Relaxed structures: BiSbSe3

The Sb and Bi atoms of BiSbSe3 were arranged in different patterns on the sites that they share. All patterns used one cell of 20 atoms with 8 of these sites, and the atoms and the lattice relaxed.

BiSbSe3 (R3m), R3m order with 33% unlike pairs, relaxed in PBE+D3(BJ) (VASP):
{"group": "R3m", "cell": {"a": 4.084, "c": 28.187}, "sites": [["Bi", "3a", 0, 0, 0.5999], ["Sb", "3a", 0, 0, 0.4006], ["Se", "3a", 0, 0, 0.0021], ["Se", "3a", 0, 0, 0.2092], ["Se", "3a", 0, 0, 0.7881]]}

BiSbSe3 (P2/m), relaxed in PBE+D3(BJ) (VASP):
{"group": "P2/m", "cell": {"a": 7.085, "b": 4.081, "c": 9.691, "beta": 104.18}, "sites": [["Bi", "2m", 0.3996, 0, 0.2032], ["Sb", "2n", 0.0988, 0.5, 0.8014], ["Se", "1a", 0, 0, 0], ["Se", "1e", 0.5, 0.5, 0], ["Se", "2m", 0.2014, 0, 0.6359], ["Se", "2n", 0.2793, 0.5, 0.3713]]}

BiSbSe3 (P21/m), relaxed in PBE+D3(BJ) (VASP):
{"group": "P2_1/m", "cell": {"a": 7.079, "b": 4.084, "c": 9.702, "beta": 104.01}, "sites": [["Bi", "2e", 0.3529, 0.75, 0.8053], ["Sb", "2e", 0.1551, 0.75, 0.2076], ["Se", "2e", 0.0482, 0.25, 0.3691], ["Se", "2e", 0.246, 0.25, 0.0033], ["Se", "2e", 0.4699, 0.25, 0.6332]]}

BiSbSe3 (R3m), R3m order with 50% unlike pairs, relaxed in PBE+D3(BJ) (VASP):
{"group": "R3m", "cell": {"a": 8.17, "c": 28.226}, "sites": [["Bi", "3a", 0, 0, 0.1025], ["Bi", "9b", 0.0015, 0.5008, 0.8991], ["Sb", "3a", 0, 0, 0.9038], ["Sb", "9b", 0.0022, 0.5011, 0.0985], ["Se", "3a", 0, 0, 0.2893], ["Se", "3a", 0, 0, 0.4973], ["Se", "3a", 0, 0, 0.7108], ["Se", "9b", 0.0052, 0.5026, 0.4995], ["Se", "9b", 0.171, 0.342, 0.6236], ["Se", "9b", 0.1711, 0.3421, 0.0448]]}
